Ge4SSe3 (Pmc21)

The starting structure is that of GeSe (Pnma), with 1/4 of the Se replaced by S in one ordered arrangement.

rev-vdW-DF2: plane-wave DFT (VASP), gave the structure
HSE06@PBE: hybrid DFT (GPAW), at the rev-vdW-DF2 geometry
r2SCAN: meta-GGA DFT (GPAW), at the rev-vdW-DF2 geometry

Computing times, on virtual CPUs of a shared server
Method | k-points | One run
rev-vdW-DF2 (VASP) | 7×3×3 | not given
r2SCAN (GPAW) | 7×3×3 | 4.6 min on 4 CPUs
HSE06@PBE (GPAW) | 4×2×2 | 2.6 min on 4 CPUs
One run is the wall time to compute the 16-atom cell from scratch, at fixed geometry with those k-points, plus any analysis of its bands, orbitals and charges, which differs between methods.

The HSE06@PBE k-mesh misses a band edge, which was reached by a step of 0.25 eV along the rev-vdW-DF2 bands. The formation energy's elemental references include the S8 molecule. In rev-vdW-DF2, the conduction edge lies off the points of symmetry and was only roughly located, which at times puts the electron mass 10% or more off. In rev-vdW-DF2, the valence edge lies off the points of symmetry and was only roughly located, which at times puts the hole mass 10% or more off.

The crystal is orthorhombic (Pmc21). Its primitive cell in POSCAR format:
Ge4SSe3
1.0
3.8401 0 0
0 8.7226 0
0 0 10.909
S Ge Se
2 8 6
Direct
0.5 0.6246 0.6514
0.5 0.3754 0.1514
0 0.6802 0.1212
0.5 0.07 0.8773
0.5 0.93 0.3773
0 0.8055 0.6229
0 0.1945 0.1229
0.5 0.5756 0.8719
0.5 0.4244 0.3719
0 0.3198 0.6212
0 0.8711 0.8559
0.5 0.8791 0.1446
0 0.1289 0.3559
0 0.3758 0.8548
0.5 0.1209 0.6446
0 0.6242 0.3548

Property | Method and value
Band gap (eV) | rev-vdW-DF2 gives 0.75, HSE06@PBE gives 1.24, r2SCAN gives 0.95
Formation energy (eV/atom) | rev-vdW-DF2 gives −0.282
Volume per atom (Å³) | rev-vdW-DF2 gives 22.84
Harmonic-mean electron mass (m_e) | rev-vdW-DF2 gives 0.228
Harmonic-mean hole mass (m_e) | rev-vdW-DF2 gives 0.37

In rev-vdW-DF2 the gap is nearly direct; the valence edge is mainly Se p and Ge s; the conduction edge is mainly Ge p.